Relaxed structures: PbGeO3

In PbGeO3, every Ge atom was replaced by Si, Ti or Sn. Each began in the structure of PbGeO3, and the atoms and the lattice relaxed within its symmetry.

PbSiO3 (R32), unstable to distortion according to a learned potential, relaxed in PBE (VASP):
{"group": "R32", "cell": {"a": 5.575, "c": 13.459}, "sites": [["O", "9d", 0, 0.2337, 0], ["O", "9e", 0, 0.5689, 0.5], ["Pb", "6c", 0, 0, 0.3883], ["Si", "6c", 0, 0, 0.1019]]}

PbTiO3 (R32), relaxed in PBE (VASP):
{"group": "R32", "cell": {"a": 5.77, "c": 14.505}, "sites": [["O", "9d", 0, 0.2502, 0], ["O", "9e", 0, 0.5713, 0.5], ["Pb", "6c", 0, 0, 0.389], ["Ti", "6c", 0, 0, 0.1047]]}

PbSnO3 (R32), relaxed in PBE (VASP):
{"group": "R32", "cell": {"a": 5.964, "c": 15.049}, "sites": [["O", "9d", 0, 0.2556, 0], ["O", "9e", 0, 0.6255, 0.5], ["Pb", "6c", 0, 0, 0.3886], ["Sn", "6c", 0, 0, 0.1034]]}

PbSiO3 (R32), held on the lattice of PbGeO3, relaxed in PBE (VASP):
{"group": "R32", "cell": {"a": 5.756, "c": 14.087}, "sites": [["O", "9d", 0, 0.2312, 0], ["O", "9e", 0, 0.5716, 0.5], ["Pb", "6c", 0, 0, 0.3874], ["Si", "6c", 0, 0, 0.0994]]}
